Magnetic moments of SrMgMnF6 (P-31c)

The starting structure is that of LiCaCrF6 (P-31c), with Cr replaced by Mn, Ca replaced by Sr, and Li replaced by Mg.

Method
VASP relaxed the atoms and the lattice in PBE+U, with PBE PAW potentials (F, Mg, Mn_pv, Sr_sv), a 520 eV cutoff, Gaussian smearing of 0.05 eV, U = 3.9 eV on Mn d and 5×5×2 k-points along the computed cell's own vectors. r2SCAN was run once at that geometry, with no U, from the same starting spins. The spins are collinear and spin–orbit coupling is left out, so no moment has an orbital part. An atom's moment is the part within a sphere round it, so the atoms' moments needn't add up to the cell's. In a test, such moments on V to Ni lay typically 0.2 to 0.4 μB from measured ordered moments. In a test, a search of spin orders like the one below ended with antiparallel spins for three in four known antiferromagnets, and with parallel ones for seven in eight ferromagnets.

Computing times, on virtual CPUs of a shared Intel Xeon server
Method | k-points | Work | Runs | Total CPU time
PBE+U (VASP) | 5×5×2 | 1 cell of 18 atoms, relaxed | 3 | 21 min
r2SCAN (VASP) | 5×5×2 | 1 cell of 18 atoms, fixed geometry | 1 | 36 min
A total includes any relaxation, mostly from another method's geometry, and further runs for band edges, spin states, other properties or references, whose cells and meshes can differ.

The PBE+U formation energy is against the pure elements, each relaxed by the same method but with no U on Mn. It includes the fitted corrections of Wang et al. (2021) that the Materials Project uses: −0.462 eV for each F and −1.668 eV for each Mn. In a test on known compounds, such values lay typically 0.05 eV per atom from measured enthalpies, and over 0.18 in one case of ten. It doesn't show whether the crystal is stable against other compounds.

Structure
The crystal is trigonal (P-31c). Its 18-atom cell in JSON:
{"lattice_angstrom": [[5.4714, 0.0, 0.0], [-2.7357, 4.7383, 0.0], [0.0, 0.0, 10.4113]], "species": ["F", "F", "F", "F", "F", "F", "F", "F", "F", "F", "F", "F", "Mg", "Mg", "Mn", "Mn", "Sr", "Sr"], "fractional": [[0.6303, 0.6483, 0.1428], [0.0179, 0.3697, 0.1428], [0.3697, 0.0179, 0.6428], [0.9821, 0.6303, 0.8572], [0.3517, 0.3697, 0.3572], [0.0179, 0.6483, 0.3572], [0.6483, 0.0179, 0.8572], [0.6303, 0.9821, 0.3572], [0.9821, 0.3517, 0.6428], [0.3517, 0.9821, 0.1428], [0.6483, 0.6303, 0.6428], [0.3697, 0.3517, 0.8572], [0.3333, 0.6667, 0.25], [0.6667, 0.3333, 0.75], [0.6667, 0.3333, 0.25], [0.3333, 0.6667, 0.75], [0.0, 0.0, 0.0], [0.0, 0.0, 0.5]]}

Spin moments in μB, in the same order of atoms:
PBE+U: 0.02 0.02 0.02 0.02 0.02 0.02 0.02 0.02 0.02 0.02 0.02 0.02 0.00 0.00 4.68 4.68 0.00 0.00
r2SCAN: 0.03 0.03 0.03 0.03 0.03 0.03 0.03 0.03 0.03 0.03 0.03 0.03 0.00 0.00 4.62 4.62 0.00 0.00

Results
Net spin moment of the 18-atom cell: PBE+U gives 10.00 μB, r2SCAN gives 10.00 μB
Formation energy: PBE+U gives −3.680 eV/atom
Volume: PBE+U gives 15.00 Å³ per atom

In PBE+U the state given has parallel spins, and a gap at the computed k-points. Its spins started with sizes of 5 μB on Mn. The crystal was first relaxed from a start with parallel spins, and one other pattern of signs was then tried at that geometry. The first state is the one given. The other had antiparallel spins that cancel, and lay within 1 meV per atom of Mn of it, above or below. So small a difference leaves the true order open. The relaxation kept the symmetry of the atoms and their starting spins. Any distortions of under 0.02 Å were then averaged out.